Relaxed structures from a DFT study of In on C's site in C (Fd-3m)

They can include metastable forms and reference structures, such as a clean host or a free molecule. Learned potentials proposed many of the starting structures, and made any amorphous part.

A periodic cell (C279In, charge -1), relaxed in r2SCAN:
280
Lattice="0 -7.1195 10.6792 -7.1195 -10.6792 0 10.6792 0 -7.1195" pbc="T T T"
In 4.005 -10.235 -6.674
C 9.29 -1.39 -6.708
C 4.892 -7.552 -5.786
C 6.677 -5.78 -5.784
C 8.451 -4.008 -5.784
C 8.444 -0.445 -5.787
C 2.908 -9.138 -5.579
C 5.782 -6.67 -4.895
C 7.564 -4.894 -4.893
C 5.781 -3.115 -4.894
C 9.346 -3.118 -4.894
C 7.562 -1.335 -4.896
C 2.17 -10.201 -4.841
C 3.97 -8.399 -4.841
C 3.116 -11.122 -3.994
C 1.289 -9.346 -3.959
C 4.891 -9.344 -3.995
C 6.671 -7.564 -4.007
C 3.115 -7.517 -3.96
C 4.893 -5.776 -4
C 6.675 -4.002 -4.005
C 4.893 -2.225 -4.003
C 8.456 -2.223 -4.006
C 6.671 -0.446 -4.001
C 2.225 -12.013 -3.112
C 0.42 -10.23 -3.089
C 4.003 -10.231 -3.109
C 5.781 -8.453 -3.114
C 2.214 -8.443 -3.095
C 0.444 -6.67 -3.112
C 7.562 -6.675 -3.117
C 3.998 -6.647 -3.091
C 2.225 -4.889 -3.109
C 5.785 -4.89 -3.115
C 4.004 -3.113 -3.112
C 7.566 -3.113 -3.116
C 5.785 -1.336 -3.114
C 3.114 -12.908 -2.221
C -2.22 -11.124 -2.227
C 1.329 -11.123 -2.218
C 4.896 -11.121 -2.223
C -0.457 -9.343 -2.21
C 3.109 -9.34 -2.219
C 1.33 -7.558 -2.214
C 4.888 -7.558 -2.224
C -0.443 -5.782 -2.224
C 3.115 -5.77 -2.209
C 6.671 -5.783 -2.228
C 1.336 -4.006 -2.226
C 4.896 -4.002 -2.222
C 8.455 -4.004 -2.228
C 3.115 -2.223 -2.221
C 6.678 -2.225 -2.225
C 2.224 -13.795 -1.335
C 0.445 -12.015 -1.331
C 4.005 -12.008 -1.341
C -1.339 -10.232 -1.327
C 2.221 -10.232 -1.332
C 5.784 -10.232 -1.335
C 0.441 -8.45 -1.327
C 4 -8.452 -1.333
C 7.559 -8.455 -1.34
C -3.096 -8.444 -1.341
C -1.329 -6.669 -1.334
C 2.223 -6.668 -1.327
C 5.776 -6.675 -1.342
C 0.448 -4.895 -1.334
C 4.005 -4.888 -1.326
C 7.565 -4.895 -1.34
C 2.226 -3.115 -1.331
C 5.79 -3.114 -1.335
C 4.009 -1.334 -1.332
C 4.894 -12.89 -0.459
C 6.659 -7.564 -0.46
C 8.45 -5.786 -0.453
C 3.115 -14.681 -0.45
C 1.334 -12.906 -0.443
C -3.992 -11.122 -0.441
C -0.445 -11.124 -0.442
C 3.112 -11.122 -0.446
C -2.222 -9.34 -0.441
C 1.332 -9.342 -0.441
C 4.889 -9.344 -0.447
C -0.444 -7.56 -0.44
C 3.112 -7.562 -0.442
C -3.96 -7.518 -0.442
C -2.211 -5.77 -0.444
C 1.336 -5.782 -0.44
C 4.894 -5.785 -0.444
C -0.442 -4.006 -0.446
C 3.122 -4.005 -0.438
C 6.678 -4.008 -0.446
C 1.336 -2.234 -0.441
C 4.903 -2.229 -0.443
C 0.447 -13.797 0.446
C 4.008 -13.769 0.419
C -1.33 -12.016 0.448
C 2.223 -12.011 0.444
C 5.784 -12.008 0.439
C -3.108 -10.233 0.449
C 0.445 -10.232 0.447
C 4.001 -10.233 0.443
C -1.332 -8.45 0.449
C 2.224 -8.453 0.447
C 5.777 -8.457 0.439
C -4.841 -8.399 0.412
C 0.446 -6.673 0.449
C 4.004 -6.675 0.446
C 7.542 -6.682 0.418
C -3.09 -6.649 0.442
C -1.328 -4.889 0.445
C 2.228 -4.897 0.45
C 5.792 -4.903 0.446
C 9.345 -4.897 0.441
C 0.449 -3.12 0.447
C 4.032 -3.138 0.452
C 2.281 -1.388 0.48
C 1.337 -14.687 1.335
C -3.957 -12.949 1.335
C -0.441 -12.906 1.336
C 3.113 -12.899 1.328
C -2.217 -11.126 1.339
C 1.334 -11.121 1.334
C 4.89 -11.123 1.331
C -3.994 -9.344 1.335
C -0.444 -9.342 1.337
C 3.113 -9.344 1.335
C 6.663 -9.349 1.329
C -2.219 -7.558 1.337
C 1.336 -7.564 1.337
C 4.892 -7.567 1.333
C 8.41 -7.565 1.287
C -0.442 -5.783 1.338
C 3.117 -5.787 1.337
C 6.674 -5.791 1.329
C 10.236 -5.788 1.322
C 1.34 -4.011 1.341
C 4.91 -4.02 1.334
C -0.442 -2.236 1.335
C -5.579 -11.329 1.542
C 4.038 -15.52 2.169
C -1.329 -13.8 2.225
C 2.225 -13.792 2.224
C -3.095 -12.022 2.235
C 0.446 -12.011 2.224
C 4.001 -12.012 2.221
C -1.331 -10.232 2.228
C 2.224 -10.233 2.224
C 5.777 -10.239 2.221
C -3.112 -8.454 2.225
C 0.446 -8.454 2.226
C 4.003 -8.456 2.224
C 7.545 -8.466 2.214
C -1.331 -6.674 2.227
C 2.226 -6.676 2.226
C 5.783 -6.679 2.222
C 9.291 -6.71 2.169
C 0.448 -4.898 2.229
C 4.011 -4.903 2.227
C 7.564 -4.899 2.224
C 2.236 -3.134 2.236
C -6.641 -12.069 2.28
C -4.841 -10.266 2.279
C 1.325 -16.468 3.114
C -0.446 -14.683 3.113
C 3.115 -14.673 3.115
C -2.215 -12.907 3.118
C 1.33 -12.899 3.113
C 4.891 -12.901 3.111
C -0.443 -11.122 3.115
C 3.113 -11.123 3.113
C 6.659 -11.137 3.113
C 8.409 -9.39 3.116
C -2.219 -9.342 3.12
C 1.336 -9.344 3.114
C 4.891 -9.347 3.112
C -0.442 -7.563 3.116
C 3.116 -7.566 3.114
C 6.669 -7.57 3.11
C -2.226 -5.786 3.116
C 1.338 -5.788 3.118
C 4.897 -5.79 3.114
C -0.444 -4.011 3.12
C 3.121 -4.016 3.12
C -5.786 -12.95 3.161
C -3.96 -11.121 3.16
C -1.334 -15.575 4.002
C 2.171 -15.521 4.036
C -3.11 -13.797 4.006
C 0.422 -13.772 4.006
C 4.001 -13.788 4.004
C -4.885 -12.022 4.023
C -1.336 -12.009 4.008
C 2.223 -12.011 4.003
C 5.777 -12.019 4.003
C 7.539 -10.26 4
C -3.092 -10.236 4.028
C 0.446 -10.233 4.004
C 4.003 -10.235 4.003
C -1.332 -8.453 4.004
C 2.226 -8.456 4.004
C 5.782 -8.459 4.002
C 0.447 -6.676 4.005
C 4.007 -6.679 4.004
C 7.56 -6.677 4.001
C -1.335 -4.899 4.005
C 2.229 -4.903 4.009
C 0.45 -3.141 4.03
C -0.446 -16.463 4.892
C -2.223 -14.685 4.892
C 1.29 -14.639 4.891
C -3.999 -12.907 4.901
C -0.456 -12.894 4.891
C 3.111 -12.896 4.896
C -2.215 -11.12 4.906
C 1.335 -11.123 4.892
C 4.892 -11.124 4.895
C -4.004 -9.343 4.896
C -0.443 -9.344 4.893
C 3.116 -9.346 4.892
C 6.668 -9.35 4.894
C -2.227 -7.566 4.891
C 1.337 -7.566 4.893
C 4.897 -7.568 4.892
C -0.445 -5.788 4.895
C 3.119 -5.789 4.894
C 1.336 -4.02 4.907
C -3.109 -15.575 5.779
C 0.427 -15.565 5.792
C -4.89 -13.795 5.784
C -1.339 -13.791 5.785
C 2.216 -13.774 5.793
C -3.111 -12.014 5.789
C 0.442 -12.016 5.779
C 4.002 -12.01 5.787
C -1.329 -10.238 5.786
C 2.226 -10.234 5.782
C 0.447 -8.457 5.781
C 4.006 -8.457 5.781
C -1.337 -6.677 5.78
C 2.229 -6.678 5.782
C 5.791 -6.675 5.778
C 0.447 -4.903 5.789
C -2.21 -16.465 6.661
C -3.999 -14.683 6.667
C -0.451 -14.679 6.678
C -2.225 -12.905 6.675
C 1.332 -12.895 6.678
C -4.005 -11.122 6.673
C -0.441 -11.135 6.664
C 3.114 -11.12 6.677
C -2.228 -9.347 6.665
C 1.337 -9.349 6.669
C -0.447 -7.569 6.666
C 3.122 -7.567 6.669
C 1.339 -5.788 6.672
C -3.088 -17.351 7.54
C -4.884 -15.567 7.546
C 0.444 -10.257 7.542
C -1.343 -8.464 7.545
C -1.334 -15.57 7.565
C -3.113 -13.793 7.563
C -1.335 -12.019 7.561
C -3.117 -10.235 7.56
C 2.226 -8.455 7.562
C 0.446 -6.678 7.558
C -3.958 -16.467 8.41
C -5.787 -14.639 8.408
C -4.003 -12.897 8.449
C -2.228 -11.13 8.449
C -0.442 -9.389 8.41
C 1.335 -7.564 8.444
C -2.217 -14.679 8.453
C -4.839 -17.321 9.291
C -4.888 -13.776 9.334
C -3.115 -12.014 9.34
C -1.342 -10.252 9.335
C 0.414 -8.509 9.291
C -5.578 -16.258 10.028
C -0.65 -7.771 10.028

A periodic cell (C279In, charge +1, atomic moments summing to 1.6 μB), relaxed in r2SCAN:
280
Lattice="0 -7.1195 10.6792 -7.1195 -10.6792 0 10.6792 0 -7.1195" pbc="T T T"
In 4.033 -10.227 -6.679
C 9.303 -1.38 -6.684
C 4.893 -7.546 -5.792
C 6.676 -5.779 -5.786
C 8.452 -4.011 -5.783
C 8.437 -0.444 -5.784
C 2.89 -9.135 -5.559
C 5.785 -6.669 -4.894
C 7.564 -4.895 -4.892
C 5.782 -3.116 -4.893
C 9.342 -3.123 -4.889
C 7.559 -1.339 -4.891
C 2.176 -10.221 -4.841
C 3.99 -8.41 -4.85
C 3.116 -11.129 -3.978
C 1.289 -9.337 -3.955
C 4.893 -9.346 -3.985
C 6.672 -7.564 -4.005
C 3.105 -7.522 -3.962
C 4.893 -5.777 -4.002
C 6.673 -4.004 -4.004
C 4.894 -2.226 -4.004
C 8.454 -2.226 -4.003
C 6.669 -0.445 -4.001
C 2.221 -12.018 -3.104
C 0.423 -10.235 -3.091
C 4.003 -10.232 -3.101
C 5.784 -8.451 -3.109
C 2.215 -8.445 -3.092
C 0.445 -6.67 -3.112
C 4.003 -6.655 -3.096
C 7.562 -6.675 -3.116
C 2.226 -4.89 -3.11
C 5.785 -4.892 -3.114
C 4.005 -3.114 -3.113
C 7.564 -3.115 -3.115
C 5.784 -1.338 -3.114
C 3.115 -12.909 -2.216
C -2.22 -11.123 -2.227
C 1.329 -11.124 -2.215
C 4.897 -11.122 -2.218
C -0.455 -9.341 -2.212
C 3.11 -9.341 -2.213
C 1.329 -7.557 -2.212
C 4.89 -7.559 -2.221
C -0.443 -5.782 -2.224
C 3.114 -5.774 -2.213
C 6.672 -5.784 -2.226
C 1.337 -4.007 -2.224
C 4.895 -4.004 -2.223
C 8.453 -4.005 -2.227
C 3.115 -2.224 -2.223
C 6.675 -2.226 -2.224
C 2.221 -13.795 -1.335
C 0.443 -12.016 -1.331
C 4.005 -12.007 -1.338
C -1.338 -10.232 -1.329
C 2.22 -10.233 -1.329
C 5.785 -10.232 -1.333
C 0.44 -8.451 -1.327
C 4.002 -8.452 -1.331
C 7.561 -8.454 -1.339
C -3.095 -8.444 -1.344
C -1.329 -6.669 -1.334
C 2.224 -6.67 -1.327
C 5.779 -6.674 -1.338
C 0.448 -4.896 -1.333
C 4.005 -4.891 -1.329
C 7.563 -4.894 -1.339
C 2.228 -3.118 -1.333
C 5.786 -3.115 -1.335
C 4.008 -1.335 -1.334
C 3.116 -14.679 -0.454
C 4.896 -12.889 -0.461
C 6.664 -7.565 -0.456
C -3.965 -7.52 -0.452
C 8.451 -5.785 -0.455
C 1.333 -12.905 -0.443
C -3.992 -11.117 -0.442
C -0.445 -11.123 -0.442
C 3.112 -11.122 -0.444
C -2.221 -9.34 -0.443
C 1.332 -9.341 -0.441
C 4.891 -9.343 -0.445
C -0.444 -7.56 -0.44
C 3.113 -7.563 -0.441
C -2.214 -5.773 -0.446
C 1.336 -5.784 -0.44
C 4.894 -5.785 -0.444
C -0.442 -4.01 -0.444
C 3.12 -4.008 -0.439
C 6.675 -4.006 -0.445
C 1.336 -2.241 -0.437
C 4.9 -2.227 -0.442
C 0.445 -13.795 0.445
C 4.008 -13.765 0.415
C -1.331 -12.015 0.446
C 2.221 -12.01 0.444
C 5.786 -12.007 0.438
C -3.107 -10.232 0.448
C 0.443 -10.232 0.447
C 4.002 -10.233 0.443
C -1.332 -8.451 0.448
C 2.223 -8.453 0.447
C 5.779 -8.455 0.441
C -4.847 -8.4 0.415
C -3.094 -6.652 0.442
C 0.446 -6.673 0.449
C 4.005 -6.675 0.446
C 7.547 -6.676 0.423
C -1.329 -4.893 0.446
C 2.228 -4.898 0.449
C 5.788 -4.899 0.445
C 9.343 -4.892 0.435
C 0.448 -3.126 0.45
C 4.024 -3.133 0.45
C 2.269 -1.382 0.472
C 1.336 -14.684 1.332
C -3.964 -12.945 1.346
C -0.443 -12.905 1.336
C 3.114 -12.895 1.326
C -2.217 -11.126 1.339
C 1.333 -11.121 1.334
C 4.892 -11.122 1.33
C -3.995 -9.346 1.332
C -0.444 -9.342 1.337
C 3.114 -9.343 1.334
C 6.665 -9.35 1.328
C -2.221 -7.56 1.335
C 1.336 -7.564 1.337
C 4.893 -7.566 1.334
C 8.414 -7.574 1.288
C -0.444 -5.786 1.339
C 3.117 -5.788 1.338
C 6.672 -5.789 1.329
C 10.241 -5.779 1.309
C 1.34 -4.016 1.343
C 4.905 -4.016 1.336
C -0.439 -2.247 1.343
C -5.599 -11.346 1.567
C 4.035 -15.505 2.15
C -1.33 -13.798 2.224
C 2.223 -13.787 2.219
C -3.095 -12.022 2.235
C 0.445 -12.011 2.223
C 4.003 -12.009 2.22
C -1.331 -10.232 2.227
C 2.224 -10.232 2.223
C 5.779 -10.238 2.221
C -3.113 -8.453 2.226
C 0.447 -8.453 2.226
C 4.004 -8.456 2.224
C 7.546 -8.463 2.215
C -1.333 -6.675 2.228
C 2.227 -6.677 2.227
C 5.783 -6.677 2.222
C 9.303 -6.686 2.175
C 0.446 -4.901 2.23
C 4.01 -4.902 2.227
C 7.562 -4.895 2.22
C 2.234 -3.138 2.24
C -6.65 -12.082 2.298
C -4.85 -10.258 2.282
C 1.32 -16.468 3.113
C -0.446 -14.684 3.113
C 3.121 -14.665 3.106
C -2.214 -12.909 3.12
C 1.332 -12.897 3.112
C 4.894 -12.896 3.108
C -0.444 -11.123 3.115
C 3.113 -11.121 3.111
C 6.665 -11.132 3.111
C 8.414 -9.387 3.106
C -2.22 -9.344 3.118
C 1.336 -9.344 3.114
C 4.893 -9.346 3.112
C -0.443 -7.564 3.116
C 3.117 -7.566 3.114
C 6.667 -7.569 3.111
C -2.226 -5.787 3.116
C 1.338 -5.789 3.118
C 4.896 -5.789 3.114
C -0.444 -4.014 3.123
C 3.123 -4.018 3.122
C -5.781 -12.959 3.172
C -3.963 -11.13 3.16
C -1.334 -15.575 4.002
C 2.186 -15.534 4.013
C -3.109 -13.797 4.006
C 0.429 -13.778 4.001
C 4.003 -13.782 4
C -4.885 -12.024 4.028
C -1.333 -12.011 4.008
C 2.223 -12.009 4.002
C 5.781 -12.014 4.002
C 7.546 -10.254 4.006
C -3.096 -10.234 4.025
C 0.446 -10.233 4.003
C 4.004 -10.235 4.002
C -1.333 -8.453 4.004
C 2.227 -8.456 4.002
C 5.781 -8.458 4.003
C 0.447 -6.677 4.005
C 4.008 -6.679 4.004
C 7.556 -6.676 4.002
C -1.337 -4.899 4.006
C 2.229 -4.903 4.01
C 0.447 -3.144 4.034
C -0.448 -16.463 4.893
C -2.221 -14.684 4.893
C 1.298 -14.644 4.902
C -3.996 -12.908 4.903
C -0.45 -12.898 4.893
C 3.112 -12.894 4.895
C -2.215 -11.123 4.903
C 1.334 -11.123 4.893
C 4.893 -11.122 4.893
C -4.003 -9.343 4.898
C -0.443 -9.345 4.892
C 3.116 -9.346 4.891
C 6.668 -9.348 4.894
C -2.226 -7.565 4.892
C 1.338 -7.566 4.892
C 4.896 -7.567 4.893
C -0.444 -5.787 4.893
C 3.121 -5.789 4.893
C 1.338 -4.02 4.908
C -3.107 -15.574 5.778
C 0.428 -15.567 5.792
C -4.889 -13.794 5.784
C -1.336 -13.79 5.784
C 2.218 -13.774 5.792
C -3.109 -12.014 5.789
C 0.443 -12.013 5.781
C 4.005 -12.009 5.785
C -1.329 -10.238 5.784
C 2.227 -10.235 5.781
C 0.448 -8.457 5.778
C 4.006 -8.458 5.781
C -1.336 -6.675 5.778
C 2.23 -6.678 5.78
C 5.789 -6.675 5.779
C 0.448 -4.902 5.787
C -2.211 -16.463 6.662
C -3.996 -14.68 6.664
C -0.451 -14.677 6.679
C -2.223 -12.904 6.675
C 1.331 -12.893 6.679
C -4.003 -11.122 6.672
C -0.442 -11.131 6.667
C 3.115 -11.122 6.676
C -2.228 -9.349 6.663
C 1.337 -9.348 6.667
C -0.446 -7.567 6.662
C 3.122 -7.565 6.667
C 1.341 -5.787 6.666
C -3.091 -17.351 7.54
C -4.883 -15.564 7.539
C 0.449 -10.252 7.548
C -1.341 -8.463 7.542
C -1.333 -15.57 7.565
C -3.111 -13.791 7.561
C -1.333 -12.017 7.561
C -3.115 -10.235 7.56
C 2.229 -8.457 7.557
C 0.448 -6.676 7.55
C -3.959 -16.459 8.407
C -5.782 -14.63 8.396
C -4 -12.893 8.446
C -2.227 -11.131 8.447
C -0.451 -9.385 8.411
C 1.339 -7.56 8.434
C -2.216 -14.676 8.451
C -4.841 -17.324 9.283
C -4.887 -13.771 9.329
C -3.113 -12.012 9.34
C -1.339 -10.252 9.336
C 0.435 -8.497 9.301
C -5.598 -16.25 10.008
C -0.668 -7.782 10.014

A periodic cell (C279In, atomic moments summing to 0.8 μB), relaxed in r2SCAN:
280
Lattice="0 -7.1195 10.6792 -7.1195 -10.6792 0 10.6792 0 -7.1195" pbc="T T T"
In 4.019 -10.231 -6.664
C 9.298 -1.37 -6.692
C 4.888 -7.557 -5.791
C 6.676 -5.781 -5.786
C 8.452 -4.008 -5.784
C 8.432 -0.441 -5.781
C 2.885 -9.157 -5.578
C 5.783 -6.675 -4.896
C 7.564 -4.895 -4.893
C 5.781 -3.117 -4.894
C 9.345 -3.116 -4.893
C 7.557 -1.337 -4.893
C 2.157 -10.208 -4.831
C 3.977 -8.416 -4.848
C 3.113 -11.123 -3.984
C 1.28 -9.344 -3.951
C 4.895 -9.348 -3.988
C 6.672 -7.566 -4.005
C 3.107 -7.527 -3.965
C 4.891 -5.781 -4.003
C 6.673 -4.004 -4.005
C 4.893 -2.227 -4.004
C 8.454 -2.223 -4.005
C 6.667 -0.445 -4
C 2.222 -12.015 -3.107
C 0.415 -10.232 -3.085
C 4.003 -10.232 -3.103
C 5.782 -8.453 -3.11
C 2.212 -8.447 -3.092
C 0.444 -6.67 -3.112
C 3.998 -6.654 -3.095
C 7.562 -6.675 -3.117
C 2.225 -4.89 -3.11
C 5.784 -4.894 -3.116
C 4.005 -3.115 -3.114
C 7.565 -3.115 -3.116
C 5.785 -1.339 -3.114
C 3.115 -12.907 -2.218
C -2.217 -11.125 -2.228
C 1.328 -11.124 -2.215
C 4.896 -11.122 -2.219
C -0.459 -9.342 -2.208
C 3.108 -9.341 -2.215
C 1.328 -7.558 -2.212
C 4.888 -7.559 -2.223
C -0.442 -5.781 -2.223
C 3.114 -5.773 -2.213
C 6.671 -5.785 -2.227
C 1.337 -4.005 -2.223
C 4.894 -4.004 -2.224
C 8.453 -4.005 -2.228
C 3.116 -2.224 -2.223
C 6.676 -2.227 -2.225
C 2.222 -13.794 -1.336
C 0.444 -12.016 -1.331
C 4.005 -12.008 -1.337
C -1.338 -10.233 -1.327
C 2.22 -10.233 -1.329
C 5.784 -10.232 -1.332
C 0.44 -8.451 -1.326
C 4.001 -8.452 -1.332
C 7.56 -8.454 -1.339
C -3.092 -8.446 -1.344
C -1.328 -6.668 -1.334
C 2.223 -6.669 -1.327
C 5.776 -6.675 -1.341
C 0.448 -4.894 -1.333
C 4.004 -4.891 -1.329
C 7.563 -4.894 -1.34
C 2.228 -3.114 -1.331
C 5.788 -3.117 -1.336
C 4.013 -1.337 -1.335
C 3.115 -14.681 -0.453
C 4.895 -12.892 -0.458
C 6.659 -7.564 -0.46
C 8.449 -5.786 -0.456
C 1.333 -12.906 -0.443
C -3.983 -11.123 -0.443
C -0.444 -11.124 -0.442
C 3.111 -11.123 -0.444
C -2.218 -9.341 -0.441
C 1.332 -9.342 -0.441
C 4.89 -9.343 -0.445
C -0.444 -7.559 -0.44
C 3.112 -7.562 -0.441
C -3.963 -7.526 -0.448
C -2.213 -5.772 -0.445
C 1.336 -5.782 -0.44
C 4.893 -5.785 -0.445
C -0.442 -4.005 -0.444
C 3.122 -4.006 -0.439
C 6.675 -4.007 -0.446
C 1.339 -2.232 -0.435
C 4.904 -2.23 -0.443
C 0.446 -13.796 0.445
C 4.007 -13.771 0.419
C -1.329 -12.016 0.447
C 2.221 -12.013 0.445
C 5.785 -12.009 0.44
C -3.103 -10.234 0.449
C 0.444 -10.232 0.447
C 4.001 -10.234 0.444
C -1.331 -8.451 0.448
C 2.223 -8.453 0.447
C 5.777 -8.455 0.44
C -4.846 -8.414 0.417
C -3.092 -6.654 0.443
C 0.447 -6.672 0.449
C 4.003 -6.675 0.446
C 7.538 -6.678 0.416
C -1.328 -4.89 0.446
C 2.228 -4.896 0.449
C 5.788 -4.901 0.444
C 9.342 -4.894 0.436
C 0.449 -3.119 0.448
C 4.032 -3.138 0.452
C 2.285 -1.384 0.479
C 1.334 -14.687 1.333
C -3.955 -12.946 1.339
C -0.443 -12.906 1.336
C 3.113 -12.899 1.329
C -2.214 -11.127 1.34
C 1.333 -11.122 1.335
C 4.89 -11.124 1.331
C -3.988 -9.349 1.339
C -0.442 -9.342 1.338
C 3.113 -9.344 1.334
C 6.662 -9.349 1.328
C -2.218 -7.559 1.337
C 1.336 -7.563 1.337
C 4.891 -7.566 1.333
C 8.404 -7.566 1.281
C -0.443 -5.783 1.338
C 3.116 -5.786 1.337
C 6.669 -5.789 1.327
C 10.235 -5.785 1.31
C 1.34 -4.01 1.342
C 4.908 -4.018 1.335
C -0.437 -2.234 1.338
C -5.574 -11.321 1.548
C 4.033 -15.526 2.164
C -1.33 -13.799 2.225
C 2.223 -13.793 2.222
C -3.091 -12.022 2.238
C 0.445 -12.013 2.224
C 4.002 -12.013 2.221
C -1.329 -10.233 2.228
C 2.224 -10.233 2.223
C 5.777 -10.239 2.221
C -3.109 -8.453 2.227
C 0.447 -8.453 2.226
C 4.003 -8.456 2.223
C 7.542 -8.462 2.213
C -1.332 -6.673 2.228
C 2.227 -6.676 2.227
C 5.781 -6.677 2.221
C 9.284 -6.694 2.164
C 0.448 -4.897 2.229
C 4.01 -4.901 2.226
C 7.558 -4.896 2.22
C 2.237 -3.133 2.237
C -6.642 -12.064 2.286
C -4.832 -10.266 2.291
C 1.313 -16.465 3.111
C -0.449 -14.682 3.113
C 3.115 -14.676 3.115
C -2.214 -12.907 3.12
C 1.33 -12.9 3.114
C 4.892 -12.901 3.111
C -0.443 -11.123 3.116
C 3.112 -11.124 3.112
C 6.663 -11.134 3.112
C 8.413 -9.381 3.11
C -2.216 -9.344 3.121
C 1.336 -9.344 3.114
C 4.891 -9.347 3.112
C -0.441 -7.563 3.117
C 3.116 -7.566 3.114
C 6.664 -7.569 3.11
C -2.226 -5.785 3.116
C 1.338 -5.786 3.117
C 4.894 -5.788 3.113
C -0.443 -4.01 3.12
C 3.121 -4.014 3.12
C -5.782 -12.948 3.164
C -3.952 -11.122 3.167
C -1.337 -15.574 4.002
C 2.165 -15.529 4.029
C -3.11 -13.795 4.007
C 0.42 -13.772 4.005
C 4.001 -13.789 4.002
C -4.883 -12.021 4.027
C -1.334 -12.01 4.01
C 2.223 -12.012 4.003
C 5.779 -12.018 4.003
C 7.543 -10.254 4.004
C -3.087 -10.235 4.034
C 0.447 -10.234 4.004
C 4.003 -10.236 4.002
C -1.331 -8.453 4.005
C 2.227 -8.456 4.002
C 5.779 -8.458 4.003
C 0.448 -6.676 4.005
C 4.007 -6.678 4.003
C 7.552 -6.675 4.001
C -1.336 -4.896 4.004
C 2.229 -4.902 4.009
C 0.449 -3.139 4.031
C -0.451 -16.462 4.892
C -2.223 -14.683 4.892
C 1.287 -14.641 4.895
C -3.997 -12.907 4.903
C -0.455 -12.894 4.893
C 3.11 -12.899 4.896
C -2.212 -11.121 4.908
C 1.334 -11.124 4.893
C 4.892 -11.125 4.894
C -4.003 -9.343 4.899
C -0.442 -9.345 4.894
C 3.115 -9.347 4.891
C 6.666 -9.349 4.894
C -2.226 -7.565 4.892
C 1.338 -7.567 4.892
C 4.894 -7.568 4.892
C -0.444 -5.786 4.892
C 3.12 -5.788 4.893
C 1.337 -4.018 4.907
C -3.108 -15.574 5.777
C 0.423 -15.565 5.794
C -4.889 -13.794 5.784
C -1.339 -13.79 5.785
C 2.214 -13.777 5.792
C -3.109 -12.013 5.791
C 0.442 -12.014 5.782
C 4.003 -12.012 5.784
C -1.328 -10.238 5.787
C 2.227 -10.236 5.781
C 0.448 -8.457 5.779
C 4.006 -8.459 5.78
C -1.336 -6.675 5.778
C 2.23 -6.678 5.779
C 5.788 -6.675 5.777
C 0.448 -4.901 5.786
C -2.209 -16.463 6.66
C -3.997 -14.681 6.665
C -0.453 -14.677 6.679
C -2.224 -12.903 6.676
C 1.331 -12.895 6.679
C -4.004 -11.122 6.674
C -0.442 -11.131 6.668
C 3.114 -11.123 6.676
C -2.228 -9.348 6.664
C 1.337 -9.348 6.667
C -0.446 -7.568 6.663
C 3.123 -7.566 6.665
C 1.34 -5.787 6.666
C -3.084 -17.352 7.535
C -4.881 -15.568 7.541
C 0.448 -10.252 7.547
C -1.344 -8.461 7.543
C -1.334 -15.57 7.565
C -3.111 -13.792 7.563
C -1.333 -12.016 7.563
C -3.116 -10.235 7.561
C 2.23 -8.457 7.557
C 0.447 -6.677 7.551
C -3.95 -16.465 8.402
C -5.783 -14.641 8.405
C -4.002 -12.896 8.448
C -2.227 -11.129 8.449
C -0.447 -9.38 8.413
C 1.341 -7.561 8.434
C -2.216 -14.677 8.453
C -4.828 -17.327 9.278
C -4.888 -13.777 9.333
C -3.114 -12.013 9.341
C -1.34 -10.248 9.337
C 0.429 -8.49 9.301
C -5.576 -16.274 10.006
C -0.67 -7.754 10.013
